Cubic Nb4FeRu3Sb4 from first principles

This crystal was built from NbFeSb (F-43m) by replacing 75% of the Fe by Ru in an ordered pattern.

Structure relaxed by PBEsol in the program VASP. Also run on that structure: the hybrid HSE06 (VASP).

Computing times, on virtual CPUs of a shared Intel Xeon server
Method | k-points | One run
PBEsol (VASP) | 4×4×4 | 1.7 min on 1 CPU
HSE06 (VASP) | 2×2×2 | 51 min on 1 CPU
One run is the wall time to compute the 12-atom cell from scratch, at fixed geometry with those k-points, plus any analysis of its bands, orbitals and charges, which differs between methods.

The properties listed below are for a state with no moment on Fe. The thermal expansion is from quasi-harmonic theory to first order, for the perfect crystal. Against 85 measured crystals, PBEsol's mean coefficient was typically 8% off in insulators and 12% in metals, mostly too low, and one time in ten a quarter off or more. The phonons were computed in supercells, with k-meshes of their own. The heat capacity is that of harmonic phonons and any free electrons at the static lattice, with the work of expansion. Against 97 measured crystals, PBEsol's heat capacity was typically 1.5% off, and one time in ten 5% or more.

Cubic, P-43m (No. 215), with a = 6.068 Å
Ru 3c (0, 1/2, 1/2)
Fe 1a (0, 0, 0)
Nb 4e (0.246, 0.246, 0.754)
Sb 4e (0.245, 0.245, 0.245)

Property | PBEsol | HSE06
Band gap (eV) | 0.22 | 0.90
Formation energy (eV/atom) | −0.405 | n/a
Volume per atom (Å³) | 18.61 | n/a
Mean linear thermal expansion coefficient at 300 K (10⁻⁶/K) | 6.05 | n/a
Heat capacity at constant pressure at 300 K (J/(K·mol of atoms)) | 23.4 | n/a

At 0 K, PBEsol finds no imaginary vibration at the zone centre. Its PBEsol energy of mixing from NbFeSb and NbRuSb in the F-43m structure is +10 meV/atom.